Relaxed structures: La2PdZn4Ga3

One point defect at a time was put into La2PdZn4Ga3: La vacancy; Ga-on-La antisite. The perfect cell has 30 atoms. Its lattice was held, and the atoms relaxed.

La2PdZn4Ga3 (P-4m2), relaxed in r2SCAN:
{"group": "P-4m2", "cell": {"a": 4.379, "c": 10.151}, "sites": [["Ga", "1b", 0.5, 0.5, 0], ["Ga", "2g", 0, 0.5, 0.3669], ["La", "2g", 0, 0.5, 0.7522], ["Pd", "1a", 0, 0, 0], ["Zn", "1c", 0.5, 0.5, 0.5], ["Zn", "1d", 0, 0, 0.5], ["Zn", "2g", 0, 0.5, 0.1244]]}

La2PdZn4Ga3 (P-4m2), relaxed in PBEsol:
{"group": "P-4m2", "cell": {"a": 4.282, "c": 10.305}, "sites": [["Ga", "1b", 0.5, 0.5, 0], ["Ga", "2g", 0, 0.5, 0.3662], ["La", "2g", 0, 0.5, 0.7534], ["Pd", "1a", 0, 0, 0], ["Zn", "1c", 0.5, 0.5, 0.5], ["Zn", "1d", 0, 0, 0.5], ["Zn", "2g", 0, 0.5, 0.1287]]}

A neutral La vacancy in La2PdZn4Ga3 (P-4m2), 30-atom cell, relaxed in r2SCAN:
29
Lattice="4.379 4.379 0 -8.758 4.379 0 0 0 10.1509" pbc="T T T"
Ga -2.123 2.047 0.002
Ga 2.123 2.332 0.002
Pd 0.168 4.335 0.008
Pd -4.379 4.379 0.005
Pd 4.211 4.423 0.008
Ga -2.19 6.569 0.008
Zn -2.101 4.306 1.166
Zn -6.657 4.452 1.166
Zn 2.189 4.379 1.516
La -4.382 2.202 2.479
La -4.376 6.556 2.479
Ga -6.556 4.362 3.648
Ga -2.202 4.396 3.648
Ga 2.189 4.379 3.916
Zn -2.2 2.296 5.072
Zn -8.653 4.364 5.078
Zn -4.379 4.379 5.063
Zn -0.105 4.394 5.078
Zn -6.558 6.462 5.072
Zn -2.19 6.569 5.058
Ga 0 2.19 6.378
Ga -4.399 2.215 6.459
Ga -4.359 6.543 6.459
La 2.189 4.379 7.464
La -6.577 4.389 7.69
La -2.181 4.369 7.69
Zn 0 2.19 8.828
Zn 0.01 6.535 8.934
Zn -4.389 6.602 8.934

A neutral La vacancy in La2PdZn4Ga3 (P-4m2), 30-atom cell, relaxed in PBEsol:
29
Lattice="4.282 4.282 0 -8.5641 4.282 0 0 0 10.3046" pbc="T T T"
Pd -4.282 4.282 0.04
Ga -2.141 6.423 0.026
Zn -1.996 4.173 1.184
Zn -6.568 4.391 1.184
Zn 2.141 4.282 1.659
La -4.296 2.172 2.491
La -4.268 6.393 2.491
Ga -6.424 4.272 3.661
Ga -2.14 4.293 3.661
Ga 2.141 4.282 4.039
Zn -4.282 4.282 5.116
Zn -2.141 6.423 5.118
Zn -2.187 2.279 5.171
Zn -8.43 4.23 5.181
Zn -0.134 4.334 5.181
Zn -6.377 6.285 5.171
Ga 0 2.141 6.472
Ga -4.324 2.191 6.571
Ga -4.24 6.373 6.571
La 2.141 4.282 7.529
La -6.445 4.3 7.848
La -2.119 4.264 7.848
Zn 0 2.141 8.929
Zn -4.269 6.431 9.019
Zn -0.013 6.415 9.019
Ga -2.105 1.954 10.28
Ga 2.105 2.328 10.28
Pd 0.246 4.263 10.294
Pd 4.036 4.301 10.294

A neutral Ga-on-La antisite in La2PdZn4Ga3 (P-4m2), 30-atom cell, relaxed in r2SCAN:
30
Lattice="4.379 4.379 0 -8.758 4.379 0 0 0 10.1509" pbc="T T T"
Pd -4.379 4.379 0.044
Pd 0.26 4.365 0.083
Pd 4.119 4.393 0.083
Ga -2.19 6.569 0.082
Zn -2.077 4.246 1.183
Zn -6.681 4.512 1.183
Ga 0 2.19 1.509
Zn 2.189 4.379 1.698
La -4.349 6.554 2.539
La -0.03 6.583 2.539
Ga -6.535 4.353 3.666
Ga -2.223 4.405 3.666
Ga 2.189 4.379 4.064
Zn -2.191 2.327 5.11
Zn -8.604 4.375 5.132
Zn -4.379 4.379 5.088
Zn -0.154 4.383 5.132
Zn -6.567 6.431 5.11
Zn -2.19 6.569 5.083
Ga 0 2.19 6.422
Ga -4.411 2.225 6.464
Ga -4.347 6.533 6.464
La 2.189 4.379 7.438
La -6.568 4.397 7.737
La -2.19 4.361 7.737
Zn 0 2.19 8.854
Zn -0.075 6.54 8.914
Zn -4.304 6.597 8.914
Ga -2.269 1.961 10.088
Ga 2.269 2.418 10.088

A neutral Ga-on-La antisite in La2PdZn4Ga3 (P-4m2), 30-atom cell, relaxed in PBEsol:
30
Lattice="4.282 4.282 0 -8.5641 4.282 0 0 0 10.3046" pbc="T T T"
Pd -4.282 4.282 0.048
Pd 0.243 4.264 0.064
Pd 4.039 4.3 0.064
Ga -2.141 6.423 0.094
Zn -2.032 4.151 1.23
Zn -6.532 4.413 1.23
Ga 0 2.141 1.618
Zn 2.141 4.282 1.722
La -4.253 6.411 2.562
La -0.029 6.435 2.562
Ga -6.408 4.273 3.701
Ga -2.157 4.291 3.701
Ga 2.141 4.282 4.092
Zn -2.141 6.423 5.149
Zn -2.175 2.276 5.21
Zn -8.418 4.247 5.22
Zn -4.282 4.282 5.151
Zn -0.147 4.317 5.22
Zn -6.389 6.288 5.21
Ga 0 2.141 6.521
Ga -4.331 2.192 6.582
Ga -4.233 6.372 6.582
La 2.141 4.282 7.548
La -6.432 4.304 7.875
La -2.132 4.26 7.875
Zn 0 2.141 8.958
Zn -4.2 6.444 9.01
Zn -0.082 6.402 9.01
Ga -2.222 1.923 10.228
Ga 2.222 2.36 10.228
